Relaxed structures: Ga2AsSb

One point defect at a time was put into Ga2AsSb: Ga vacancy; Sb-on-As antisite; F interstitial. The perfect cell has 32 atoms. Its lattice was held, and the atoms relaxed.

A neutral Ga vacancy in Ga2AsSb (P-4m2), 32-atom cell, relaxed in PBEsol (GPAW):
{"group": "Fmm2", "cell": {"a": 16.714, "b": 16.714, "c": 11.805}, "sites": [["As", "8d", 0.1146, 0, 0.3881], ["As", "8d", 0.1257, 0, 0.8783], ["As", "16e", 0.1245, 0.2485, 0.3719], ["Ga", "4a", 0, 0, 0.9951], ["Ga", "8b", 0.25, 0.25, 0.4913], ["Ga", "8c", 0, 0.2386, 0.4907], ["Ga", "8d", 0.2456, 0, 0.4859], ["Ga", "16e", 0.1207, 0.1228, 0.757], ["Ga", "16e", 0.1261, 0.1193, 0.262], ["Sb", "8c", 0, 0.0967, 0.6143], ["Sb", "8c", 0, 0.1312, 0.1262], ["Sb", "16e", 0.2488, 0.1237, 0.6251]]}

A neutral Sb-on-As antisite in Ga2AsSb (P-4m2), 32-atom cell, relaxed in PBEsol (GPAW):
{"group": "I-42m", "cell": {"a": 11.819, "c": 11.805}, "sites": [["As", "2b", 0, 0, 0.5], ["As", "4c", 0, 0.5, 0], ["As", "8i", 0.2475, 0.2475, 0.5001], ["Ga", "8i", 0.1237, 0.1237, 0.3829], ["Ga", "8i", 0.1318, 0.1318, 0.8778], ["Ga", "16j", 0.1243, 0.3754, 0.1158], ["Sb", "2a", 0, 0, 0], ["Sb", "16j", 0.0002, 0.2518, 0.2514]]}

A neutral F interstitial in Ga2AsSb (P-4m2), 32-atom cell, relaxed in PBEsol (GPAW):
{"group": "I-42m", "cell": {"a": 11.819, "c": 11.805}, "sites": [["As", "4d", 0, 0.5, 0.25], ["As", "4e", 0, 0, 0.2451], ["As", "8i", 0.2468, 0.2468, 0.746], ["F", "2b", 0, 0, 0.5], ["Ga", "8i", 0.1172, 0.1172, 0.6247], ["Ga", "8i", 0.1265, 0.1265, 0.1334], ["Ga", "16j", 0.1245, 0.3729, 0.8645], ["Sb", "8f", 0, 0.2496, 0], ["Sb", "8g", 0, 0.2565, 0.5]]}
